Relaxed structures: GaN

Biaxial strain was applied to GaN in the (001) plane. Positive strain is tensile. The atoms and the rest of the lattice relaxed, so that the only stress is the imposed one.

GaN (F-43m), -0.75% biaxial strain in the (001) plane, relaxed in PBE:
{"group": "I-4m2", "cell": {"a": 3.192, "c": 4.584}, "sites": [["Ga", "2a", 0, 0, 0], ["N", "2d", 0, 0.5, 0.75]]}

GaN (F-43m), +0.75% biaxial strain in the (001) plane, relaxed in PBE:
{"group": "I-4m2", "cell": {"a": 3.24, "c": 4.513}, "sites": [["Ga", "2a", 0, 0, 0], ["N", "2d", 0, 0.5, 0.75]]}

GaN (F-43m), +1.5% biaxial strain in the (001) plane, relaxed in PBE:
{"group": "I-4m2", "cell": {"a": 3.265, "c": 4.477}, "sites": [["Ga", "2a", 0, 0, 0], ["N", "2d", 0, 0.5, 0.75]]}

GaN (F-43m), +1.5% biaxial strain in the (001) plane, other dimensions held, relaxed in PBE:
{"group": "I-4m2", "cell": {"a": 3.265, "c": 4.549}, "sites": [["Ga", "2a", 0, 0, 0], ["N", "2d", 0, 0.5, 0.75]]}
